Ti3Cu2Pd (P4/mmm)

This crystal was built from Ti3Ir2Pd (P4/mmm) by replacing Ir by Cu.

How was it computed?
We optimised the atoms and lattice with plane-wave r2SCAN in our DFT code, keeping the symmetry. For comparison we relaxed it with PBEsol (our DFT code).

Computing times, on virtual CPUs of a shared AMD EPYC server
Method | k-points | One run
r2SCAN (our DFT code) | 13×13×4 | 40 s on 1 CPU
PBEsol (our DFT code) | 13×13×4 | 35 s on 1 CPU
r2SCAN-L (VASP) | 13×13×4 | not given
r2SCAN (our DFT code, second run) | 13×13×4 | 22 s on 1 CPU
HSE06 (our DFT code) | 11×11×3 | 34 s on 4 CPUs
One run is the wall time to compute the 6-atom cell from scratch, at fixed geometry with those k-points, plus any analysis of its bands, orbitals and charges, which differs between methods.

The plasma energy is the unscreened one, from the bands' slopes on the Fermi surface, which was sampled on a fine grid of its own, and not on the k-mesh. It is not the plasmon's energy, which is shifted by transitions between bands. Among metals that have been measured, Drude fits to optical data mostly come within 10% of such values for simple and noble metals. They are up to about 40% lower for transition metals and their compounds, and lower still for strongly correlated ones. The mean over directions is a root mean square. The product ρλ of resistivity and mean free path follows from the Fermi surface alone, which was sampled on a fine grid of its own, and not on the k-mesh. It assumes one mean free path λ for all electrons, and gives neither ρ nor λ by itself. The smaller it is, the less resistivity a thin film's or wire's surfaces add. As a guide to real films it is rough: among metals that have been measured, fits to resistivity against thickness match it for some, and are larger for most, at times tenfold. The mean over directions is a harmonic one, and can be far from the value in any one direction: here the values in the basal plane and along c differ by a factor of up to 1.7.

What does the calculation predict?
Method | Formation energy (eV/atom) | Volume per atom (Å³) | Drude plasma energy (mean over directions), in eV | Resistivity times mean free path, ρλ (mean over directions), in 10⁻¹⁶ Ω m²
r2SCAN | −0.194 | 14.52 | 5.03 | 6.78
PBEsol | −0.218 | 14.18 | 5.38 | 6.10

It has no band gap in r2SCAN, and the states at the Fermi level are mainly Ti d. It has none in HSE06 either. The machine-learned potential SevenNet-0 has no result, as it relaxes the crystal to another structure.

Where are the atoms?
The crystal is tetragonal (P4/mmm). Its primitive cell in JSON:
{"lattice_angstrom": [[2.8039, 0.0, 0.0], [0.0, 2.8039, 0.0], [0.0, 0.0, 11.0815]], "species": ["Ti", "Ti", "Ti", "Pd", "Cu", "Cu"], "fractional": [[0.0, 0.0, 0.0], [0.0, 0.0, 0.3256], [0.0, 0.0, 0.6744], [0.5, 0.5, 0.5], [0.5, 0.5, 0.1624], [0.5, 0.5, 0.8376]]}